Crystal record: MgCoNiIn (F-43m)

The starting structure is a calculated one from the Open Quantum Materials Database.

We optimised the atoms and lattice with plane-wave PBEsol in VASP, keeping the symmetry. We then ran the hybrid HSE06 (our DFT code) on the result. For comparison we relaxed it with the machine-learned potential PET-OMat-S and OFR2 (VASP).

Computing times, on virtual CPUs of a shared AMD EPYC server
Method | k-points | One run
PBEsol (VASP) | 12×12×12 | not given
OFR2 (VASP) | 12×12×12 | not given
r2SCAN (VASP) | 12×12×12 | not given
HISS (our DFT code) | 10×10×10 | 40 s on 8 CPUs
HSE06 (our DFT code) | 10×10×10 | 41 s on 8 CPUs
PET-OMat-S | n/a | under 1 s on 1 CPU
PBEsol+DMFT (w2dynamics) | 10×10×10 | not given
One run is the wall time to compute the 4-atom cell from scratch, at fixed geometry with those k-points, plus any analysis of its bands, orbitals and charges, which differs between methods. DMFT's k-points and times are for primitive cells, which can have fewer atoms, and one run covers its bands and all the iterations of its loop.

HSE06 tends to make a metal's bands too wide and its moments too large, so a GGA is often nearer to measurement. OFR2 is an orbital-free form of r2SCAN, made for metals, which takes the density's Laplacian in place of the kinetic energy density. The density of states is a broadened average over interpolated bands, and can be 20% or more from the value at the Fermi level itself. The spins were started parallel, and another order may lie lower.

data_MgCoNiIn
_symmetry_space_group_name_H-M 'F-43m'
_symmetry_Int_Tables_number 216
_cell_length_a 6.069
_cell_length_b 6.069
_cell_length_c 6.069
_cell_angle_alpha 90
_cell_angle_beta 90
_cell_angle_gamma 90
loop_
_atom_site_label
_atom_site_fract_x
_atom_site_fract_y
_atom_site_fract_z
Mg1 0 0 0
Co1 0.25 0.25 0.25
Ni1 0.25 0.25 0.75
In1 0 0 0.5

Formation energy (eV/atom): PBEsol gives −0.068, PET-OMat-S gives −0.056
Spin moment per atom (μB): PBEsol gives 0.07, HSE06 gives 0.41, OFR2 gives 0.23
Volume per atom (Å³): PBEsol gives 13.97, PET-OMat-S gives 14.54
Bulk modulus (GPa): PET-OMat-S gives 112
Density of states within 0.4 eV of E_F (states/eV per atom): PBEsol gives 0.67, HSE06 gives 0.32, OFR2 gives 0.60

It has no band gap in PBEsol, and the states at the Fermi level are mainly Co d and Ni d. It has none in HISS or HSE06 either. Dynamical mean-field theory (PBEsol+DMFT in w2dynamics; U = 7.3 eV and J = 0.88 eV on Co d; U = 8.5 eV and J = 0.93 eV on Ni d) describes the paramagnet at 600 K. Such results depend on U and J. The paramagnet is a Fermi liquid. It has a mass enhancement of 1.7 and no large unscreened d moment.

At 0 K, PET-OMat-S finds no imaginary vibration in a supercell of 32 atoms.